Relaxed structures: CaHgF2I2

In CaHgF2I2, every Hg atom was replaced by Mn or Zn. Each began in the structure of CaHgF2I2, and the atoms and the lattice relaxed within its symmetry.

CaMnF2I2 (R-3m), held on the lattice of CaHgF2I2, spin-polarized, relaxed in PBE (VASP):
{"group": "R-3m", "cell": {"a": 5.992, "c": 21.321}, "sites": [["Ca", "3b", 0, 0, 0.5], ["F", "6c", 0, 0, 0.4015], ["I", "6c", 0, 0, 0.1203], ["Mn", "3a", 0, 0, 0]]}
